Relaxed structures: ScAuH2F2

In ScAuH2F2, every Au atom was replaced by Na, K, Cu or In. Each began in the structure of ScAuH2F2, and the atoms and the lattice relaxed within its symmetry.

ScAuH2F2 (R3m), unstable to distortion according to a learned potential, relaxed in rev-vdW-DF2 (VASP):
{"group": "R3m", "cell": {"a": 3.311, "c": 25.768}, "sites": [["Au", "3a", 0, 0, 0.5251], ["F", "3a", 0, 0, 0.0883], ["F", "3a", 0, 0, 0.645], ["H", "3a", 0, 0, 0.3641], ["H", "3a", 0, 0, 0.8603], ["Sc", "3a", 0, 0, 0.0172]]}

ScCuH2F2 (R3m), unstable to distortion according to a learned potential, relaxed in rev-vdW-DF2 (VASP):
{"group": "R3m", "cell": {"a": 3.262, "c": 23.986}, "sites": [["Cu", "3a", 0, 0, 0.5253], ["F", "3a", 0, 0, 0.0922], ["F", "3a", 0, 0, 0.6394], ["H", "3a", 0, 0, 0.3643], ["H", "3a", 0, 0, 0.8635], ["Sc", "3a", 0, 0, 0.0154]]}

ScInH2F2 (R3m), held on the lattice of ScAuH2F2, relaxed in rev-vdW-DF2 (VASP):
{"group": "R3m", "cell": {"a": 3.311, "c": 25.768}, "sites": [["F", "3a", 0, 0, 0.3479], ["F", "3a", 0, 0, 0.9056], ["H", "3a", 0, 0, 0.1714], ["H", "3a", 0, 0, 0.6293], ["In", "3a", 0, 0, 0.4689], ["Sc", "3a", 0, 0, 0.9769]]}
